Relaxed structures: Ag2O3

Films of Ag2O3 with (110) faces were cut to different thicknesses. Each has the bulk's composition, and bare surfaces. The in-plane lattice was held at the bulk's, and all atoms relaxed.

Ag2O3 (Fdd2), relaxed in r2SCAN+D4:
{"group": "Fdd2", "cell": {"a": 10.476, "b": 12.894, "c": 3.645}, "sites": [["Ag", "16b", 0.1178, 0.2966, 0.5011], ["O", "8a", 0, 0, 0.9097], ["O", "16b", 0.0175, 0.1677, 0.3836]]}

The (110) surface of Ag2O3 (Fdd2), 4.0 Å film, relaxed in r2SCAN:
10
Lattice="8.3155 0 0 0 3.6954 0 0 0 15.9789" pbc="T T F"
O 4.916 0.686 6.295
Ag 3.001 0.808 6.7
O 1.065 0.956 6.918
Ag 6.02 1.899 7.368
O 3.314 2.641 7.989
O 7.472 3.043 7.989
Ag 0.608 1.899 8.611
O 5.563 0.956 9.061
Ag 3.628 0.808 9.279
O 1.713 0.686 9.684

The (110) surface of Ag2O3 (Fdd2), 4.0 Å film, relaxed in PBEsol:
10
Lattice="8.2651 0 0 0 3.7019 0 0 0 15.9789" pbc="T T F"
O 4.903 0.712 6.301
Ag 2.989 0.797 6.696
O 1.059 0.922 6.906
Ag 5.971 1.908 7.407
O 3.294 2.673 7.989
O 7.427 3.055 7.989
Ag 0.618 1.908 8.572
O 5.529 0.922 9.073
Ag 3.599 0.797 9.283
O 1.686 0.712 9.678

The (110) surface of Ag2O3 (Fdd2), 8.1 Å film, relaxed in r2SCAN:
20
Lattice="8.3155 0 0 0 3.6954 0 0 0 20.0253" pbc="T T F"
O 1.26 0.017 6.225
O 5.36 0.406 6.374
Ag 3.289 0.246 6.503
Ag 5.756 2.271 7.133
O 0.544 0.066 7.321
O 3.028 2.068 7.827
Ag 1.13 2.297 8.655
O 5.705 1.503 9.116
Ag 3.778 1.042 9.504
O 1.841 0.768 9.849
O 8.102 2.616 10.177
Ag 6.165 2.89 10.521
O 4.238 3.351 10.909
Ag 0.497 0.449 11.37
O 6.915 0.221 12.198
O 1.083 1.914 12.704
Ag 4.187 0.423 12.892
Ag 6.654 2.094 13.522
O 4.583 2.254 13.652
O 0.368 1.865 13.8

The (110) surface of Ag2O3 (Fdd2), 8.1 Å film, relaxed in PBEsol:
20
Lattice="8.2651 0 0 0 3.7019 0 0 0 20.0253" pbc="T T F"
O 1.255 0.034 6.244
O 5.333 0.348 6.398
Ag 3.27 0.217 6.542
Ag 5.695 2.212 7.088
O 0.529 0.075 7.329
O 2.973 2.059 7.797
Ag 1.102 2.302 8.656
O 5.657 1.598 9.111
Ag 3.749 1.1 9.5
O 1.82 0.759 9.823
O 8.063 2.61 10.203
Ag 6.134 2.951 10.525
O 4.226 3.449 10.914
Ag 0.516 0.451 11.369
O 6.91 0.208 12.228
O 1.088 1.926 12.696
Ag 4.187 0.362 12.938
Ag 6.612 2.068 13.483
O 4.549 2.199 13.627
O 0.363 1.885 13.782

The (110) surface of Ag2O3 (Fdd2), 12.1 Å film, relaxed in r2SCAN:
30
Lattice="8.3155 0 0 0 3.6954 0 0 0 24.0718" pbc="T T F"
O 4.938 0.229 6.482
Ag 2.993 0.379 6.864
O 1.071 0.826 6.916
Ag 6.083 1.735 7.144
O 7.526 2.975 7.561
O 3.308 2.164 7.742
Ag 0.512 1.828 8.548
O 5.705 1.541 9.242
O 1.804 0.569 9.494
Ag 3.749 1.172 9.488
O 8.196 2.516 10.385
Ag 6.241 2.962 10.575
O 4.289 3.407 10.838
Ag 1.125 0.158 11.312
O 6.629 0.523 12.036
O 2.471 1.395 12.036
Ag 3.817 0.158 12.76
O 0.653 3.407 13.234
Ag 7.016 2.962 13.497
O 5.061 2.516 13.687
O 3.138 0.569 14.577
Ag 1.193 1.172 14.584
O 7.552 1.541 14.83
Ag 4.43 1.828 15.524
O 1.634 2.164 16.33
O 5.731 2.975 16.511
Ag 7.175 1.735 16.928
Ag 1.949 0.379 17.208
O 3.871 0.826 17.156
O 0.004 0.229 17.59

The (110) surface of Ag2O3 (Fdd2), 12.1 Å film, relaxed in PBEsol:
30
Lattice="8.2651 0 0 0 3.7019 0 0 0 24.0718" pbc="T T F"
O 4.911 0.231 6.51
Ag 2.973 0.323 6.926
O 1.049 0.76 6.963
Ag 6.037 1.754 7.157
O 7.5 2.979 7.561
O 3.295 2.145 7.709
Ag 0.503 1.821 8.566
O 5.667 1.579 9.257
O 1.788 0.574 9.508
Ag 3.718 1.211 9.508
O 8.148 2.525 10.394
Ag 6.204 2.989 10.579
O 4.259 3.428 10.837
Ag 1.114 0.166 11.318
O 6.588 0.542 12.036
O 2.456 1.407 12.036
Ag 3.798 0.166 12.754
O 0.653 3.428 13.235
Ag 6.973 2.989 13.493
O 5.029 2.525 13.677
O 3.124 0.574 14.564
Ag 1.194 1.211 14.564
O 7.51 1.579 14.815
Ag 4.409 1.821 15.505
O 1.617 2.145 16.362
O 5.677 2.979 16.511
Ag 7.14 1.754 16.914
Ag 1.939 0.323 17.145
O 3.863 0.76 17.109
O 0.001 0.231 17.562

The (110) surface of Ag2O3 (Fdd2), 16.2 Å film, relaxed in r2SCAN:
40
Lattice="8.3155 0 0 0 3.6954 0 0 0 28.1182" pbc="T T F"
O 4.934 0.188 6.464
Ag 2.99 0.335 6.85
O 1.067 0.774 6.909
Ag 6.083 1.693 7.127
O 7.53 2.928 7.548
O 3.298 2.122 7.726
Ag 0.512 1.78 8.539
O 5.7 1.508 9.224
O 1.803 0.528 9.493
Ag 3.745 1.139 9.473
O 8.201 2.466 10.376
Ag 6.25 2.919 10.558
O 4.293 3.381 10.819
Ag 1.129 0.112 11.317
O 6.693 0.458 12.018
O 2.469 1.362 12.031
Ag 3.816 0.129 12.737
O 0.686 3.325 13.246
O 5.072 2.418 13.521
Ag 7.053 2.892 13.478
O 3.184 0.571 14.597
Ag 1.203 1.044 14.64
O 7.57 1.477 14.872
Ag 4.44 1.977 15.381
O 1.564 2.306 16.101
O 5.787 3.21 16.087
Ag 7.127 1.959 16.801
O 3.964 1.533 17.299
Ag 2.006 1.072 17.56
O 0.055 0.618 17.742
O 6.453 2.376 18.625
Ag 4.511 2.987 18.645
O 2.557 3.355 18.894
Ag 7.744 3.628 19.579
O 4.958 0.275 20.392
O 0.726 1.081 20.57
Ag 2.173 3.54 20.991
O 7.189 2.622 21.209
Ag 5.266 2.182 21.268
O 3.322 2.036 21.654

The (110) surface of Ag2O3 (Fdd2), 16.2 Å film, relaxed in PBEsol:
40
Lattice="8.2651 0 0 0 3.7019 0 0 0 28.1182" pbc="T T F"
O 4.906 0.19 6.508
Ag 2.969 0.278 6.927
O 1.043 0.708 6.968
Ag 6.034 1.712 7.155
O 7.502 2.932 7.564
O 3.284 2.102 7.705
Ag 0.5 1.77 8.571
O 5.657 1.546 9.252
O 1.784 0.53 9.519
Ag 3.71 1.178 9.506
O 8.152 2.471 10.398
Ag 6.212 2.945 10.575
O 4.263 3.402 10.831
Ag 1.118 0.115 11.335
O 6.661 0.47 12.033
O 2.454 1.371 12.039
Ag 3.797 0.14 12.745
O 0.69 3.328 13.258
O 5.037 2.427 13.517
Ag 7.011 2.901 13.484
O 3.169 0.576 14.601
Ag 1.195 1.05 14.634
O 7.516 1.477 14.86
Ag 4.41 1.991 15.373
O 1.545 2.321 16.085
O 5.752 3.222 16.079
Ag 7.088 1.966 16.783
O 3.943 1.551 17.287
Ag 1.994 1.094 17.543
O 0.054 0.62 17.721
O 6.422 2.381 18.599
Ag 4.496 3.029 18.612
O 2.549 3.397 18.866
Ag 7.706 3.621 19.547
O 4.922 0.251 20.413
O 0.705 1.081 20.555
Ag 2.172 3.563 20.963
Ag 5.237 2.129 21.191
O 7.163 2.559 21.151
O 3.3 2.041 21.61

The (110) surface of Ag2O3 (Fdd2), 16.2 Å film, relaxed in r2SCAN+D4:
40
Lattice="8.3063 0 0 0 3.6457 0 0 0 28.1182" pbc="T T F"
O 4.94 0.2 6.449
Ag 2.996 0.366 6.828
O 1.081 0.813 6.891
Ag 6.083 1.698 7.135
O 7.52 2.935 7.575
O 3.307 2.119 7.764
Ag 0.519 1.772 8.543
O 5.705 1.452 9.227
O 1.801 0.509 9.492
Ag 3.747 1.099 9.476
O 8.195 2.412 10.385
Ag 6.246 2.858 10.567
O 4.289 3.304 10.825
Ag 1.129 0.103 11.319
O 6.681 0.455 12.019
O 2.47 1.348 12.033
Ag 3.81 0.11 12.736
O 0.684 3.264 13.243
O 5.069 2.363 13.524
Ag 7.043 2.842 13.478
O 3.178 0.54 14.595
Ag 1.204 1.019 14.64
O 7.563 1.441 14.875
Ag 4.437 1.933 15.382
O 1.566 2.277 16.1
O 5.777 3.171 16.085
Ag 7.118 1.926 16.799
O 3.958 1.481 17.293
Ag 2.001 1.035 17.551
O 0.052 0.589 17.733
O 6.446 2.331 18.626
Ag 4.5 2.922 18.642
O 2.542 3.275 18.891
Ag 7.729 3.594 19.575
O 4.94 0.296 20.354
O 0.727 1.112 20.543
Ag 2.164 3.521 20.983
O 7.166 2.636 21.227
Ag 5.251 2.188 21.29
O 3.307 2.023 21.669
